Relaxed structures: TaMo3S6Te2

In TaMo3S6Te2, one Te atom in 6 was replaced by Sb or Bi. All runs used one cell of 36 atoms, in which the atoms and the lattice relaxed.

Sb substituting for Te in TaMo3S6Te2 (P-6m2), 1 in 6, relaxed in PBE+D3(BJ) (VASP):
{"group": "P31m", "cell": {"a": 5.624, "c": 25.057}, "sites": [["Mo", "1a", 0, 0, 0.2391], ["Mo", "1a", 0, 0, 0.7609], ["Mo", "2b", "1/3", "2/3", 0.2391], ["Mo", "2b", "1/3", "2/3", 0.761], ["Mo", "3c", 0, 0.3345, 0.499], ["S", "1a", 0, 0, 0.0634], ["S", "1a", 0, 0, 0.9369], ["S", "2b", "1/3", "2/3", 0.0634], ["S", "2b", "1/3", "2/3", 0.9369], ["S", "3c", 0, 0.3333, 0.3003], ["S", "3c", 0, 0.3333, 0.8222], ["S", "3c", 0, 0.3333, 0.6998], ["S", "3c", 0, 0.3333, 0.1778], ["Sb", "1a", 0, 0, 0.5813], ["Ta", "3c", 0, 0.3333, 0.0001], ["Te", "1a", 0, 0, 0.4222], ["Te", "2b", "1/3", "2/3", 0.4217], ["Te", "2b", "1/3", "2/3", 0.577]]}

Bi substituting for Te in TaMo3S6Te2 (P-6m2), 1 in 6, relaxed in PBE+D3(BJ) (VASP):
{"group": "P31m", "cell": {"a": 5.631, "c": 25.113}, "sites": [["Bi", "1a", 0, 0, 0.5861], ["Mo", "1a", 0, 0, 0.2386], ["Mo", "1a", 0, 0, 0.7621], ["Mo", "2b", "1/3", "2/3", 0.2386], ["Mo", "2b", "1/3", "2/3", 0.7623], ["Mo", "3c", 0, 0.3331, 0.4974], ["S", "1a", 0, 0, 0.0634], ["S", "1a", 0, 0, 0.9372], ["S", "2b", "1/3", "2/3", 0.0634], ["S", "2b", "1/3", "2/3", 0.9372], ["S", "3c", 0, 0.3332, 0.8233], ["S", "3c", 0, 0.3333, 0.2995], ["S", "3c", 0, 0.3333, 0.1774], ["S", "3c", 0, 0.3341, 0.7012], ["Ta", "3c", 0, "1/3", 0.0003], ["Te", "1a", 0, 0, 0.4208], ["Te", "2b", "1/3", "2/3", 0.4208], ["Te", "2b", "1/3", "2/3", 0.5749]]}
